Relaxed structures: AlB3N4

In AlB3N4, every N atom was replaced by P or As. Each began in the structure of AlB3N4, and the atoms and the lattice relaxed within its symmetry.

AlB3N4 (Imm2), unstable to distortion according to a learned potential, relaxed in PBE+D3(BJ) (GPAW) (doubtful):
{"group": "Imm2", "cell": {"a": 2.641, "b": 12.557, "c": 4.715}, "sites": [["Al", "2a", 0, 0, 0.3337], ["B", "2b", 0, 0.5, 0.3289], ["B", "4d", 0, 0.2497, 0.0059], ["N", "2a", 0, 0, 0.6948], ["N", "2b", 0, 0.5, 0.6184], ["N", "4d", 0, 0.2479, 0.3395]]}

AlB3P4 (Imm2), unstable to distortion according to a learned potential, relaxed in PBE+D3(BJ) (GPAW):
{"group": "Imm2", "cell": {"a": 3.346, "b": 13.388, "c": 5.983}, "sites": [["Al", "2a", 0, 0, 0.656], ["B", "2b", 0, 0.5, 0.6688], ["B", "4d", 0, 0.2501, 0.001], ["P", "2a", 0, 0, 0.2973], ["P", "2b", 0, 0.5, 0.3721], ["P", "4d", 0, 0.2446, 0.6685]]}

AlB3As4 (Imm2), unstable to distortion according to a learned potential, relaxed in PBE+D3(BJ) (GPAW):
{"group": "Imm2", "cell": {"a": 3.52, "b": 13.755, "c": 6.269}, "sites": [["Al", "2a", 0, 0, 0.3439], ["As", "2a", 0, 0, 0.7013], ["As", "2b", 0, 0.5, 0.6325], ["As", "4d", 0, 0.2419, 0.3301], ["B", "2b", 0, 0.5, 0.3335], ["B", "4d", 0, 0.2498, 0.9976]]}
